Relaxed structures: Ag3I2ClBr6

In Ag3I2ClBr6, every Ag atom was replaced by Cu or Au. Each began in the structure of Ag3I2ClBr6, and the atoms and the lattice relaxed within its symmetry.

Ag3I2ClBr6 (C2/m), relaxed in SOGGA (VASP):
{"group": "C2/m", "cell": {"a": 7.276, "b": 12.145, "c": 7.73, "beta": 92.93}, "sites": [["Ag", "2a", 0, 0, 0], ["Ag", "4g", 0, 0.3422, 0], ["Br", "4i", 0.1524, 0.5, 0.7933], ["Br", "8j", 0.1621, 0.1668, 0.8224], ["Cl", "2d", 0, 0.5, 0.5], ["I", "4h", 0, 0.1688, 0.5]]}

Cu3I2ClBr6 (C2/m), unstable to distortion according to a learned potential, relaxed in PBEsol (our DFT code):
{"group": "C2/m", "cell": {"a": 7.203, "b": 11.0, "c": 8.631, "beta": 113.63}, "sites": [["Br", "4i", 0.2011, 0.5, 0.1798], ["Br", "8j", 0.1899, 0.1689, 0.1753], ["Cl", "2c", 0, 0, 0.5], ["Cu", "2a", 0, 0, 0], ["Cu", "4g", 0, 0.3421, 0], ["I", "4h", 0, 0.3295, 0.5]]}

Cu3I2ClBr6 (C2/m), unstable to distortion according to a learned potential, relaxed in SOGGA (VASP):
{"group": "C2/m", "cell": {"a": 6.959, "b": 11.074, "c": 8.43, "beta": 112.1}, "sites": [["Br", "4i", 0.2053, 0.5, 0.1798], ["Br", "8j", 0.1941, 0.1687, 0.1753], ["Cl", "2c", 0, 0, 0.5], ["Cu", "2a", 0, 0, 0], ["Cu", "4g", 0, 0.3428, 0], ["I", "4h", 0, 0.33, 0.5]]}

Au3I2ClBr6 (C2/m), unstable to distortion according to a learned potential, relaxed in PBEsol (our DFT code):
{"group": "C2/m", "cell": {"a": 7.881, "b": 11.456, "c": 8.956, "beta": 115.41}, "sites": [["Au", "2a", 0, 0, 0], ["Au", "4g", 0, 0.343, 0], ["Br", "4i", 0.2017, 0.5, 0.1987], ["Br", "8j", 0.1862, 0.17, 0.1872], ["Cl", "2c", 0, 0, 0.5], ["I", "4h", 0, 0.3316, 0.5]]}

Au3I2ClBr6 (C2/m), unstable to distortion according to a learned potential, relaxed in SOGGA (VASP):
{"group": "C2/m", "cell": {"a": 7.713, "b": 11.418, "c": 8.901, "beta": 114.9}, "sites": [["Au", "2a", 0, 0, 0], ["Au", "4g", 0, 0.3433, 0], ["Br", "4i", 0.2017, 0.5, 0.1997], ["Br", "8j", 0.1855, 0.1701, 0.1879], ["Cl", "2c", 0, 0, 0.5], ["I", "4h", 0, 0.3318, 0.5]]}

Cu3I2ClBr6 (C2/m), held on the lattice of Ag3I2ClBr6, relaxed in r2SCAN (our DFT code):
{"group": "C2/m", "cell": {"a": 7.505, "b": 12.464, "c": 7.902, "beta": 94.01}, "sites": [["Br", "4i", 0.1157, 0.5, 0.8156], ["Br", "8j", 0.1416, 0.1611, 0.8353], ["Cl", "2d", 0, 0.5, 0.5], ["Cu", "2a", 0, 0, 0], ["Cu", "4g", 0, 0.3582, 0], ["I", "4h", 0, 0.1657, 0.5]]}

Cu3I2ClBr6 (C2/m), held on the lattice of Ag3I2ClBr6, relaxed in PBEsol (our DFT code):
{"group": "C2/m", "cell": {"a": 7.334, "b": 12.235, "c": 7.778, "beta": 93.3}, "sites": [["Br", "4i", 0.1141, 0.5, 0.8163], ["Br", "8j", 0.1443, 0.1629, 0.8378], ["Cl", "2d", 0, 0.5, 0.5], ["Cu", "2a", 0, 0, 0], ["Cu", "4g", 0, 0.3492, 0], ["I", "4h", 0, 0.167, 0.5]]}

Cu3I2ClBr6 (C2/m), held on the lattice of Ag3I2ClBr6, relaxed in SOGGA (VASP):
{"group": "C2/m", "cell": {"a": 7.276, "b": 12.144, "c": 7.729, "beta": 92.92}, "sites": [["Br", "4i", 0.1189, 0.5, 0.816], ["Br", "8j", 0.147, 0.1633, 0.8372], ["Cl", "2d", 0, 0.5, 0.5], ["Cu", "2a", 0, 0, 0], ["Cu", "4g", 0, 0.3484, 0], ["I", "4h", 0, 0.1673, 0.5]]}
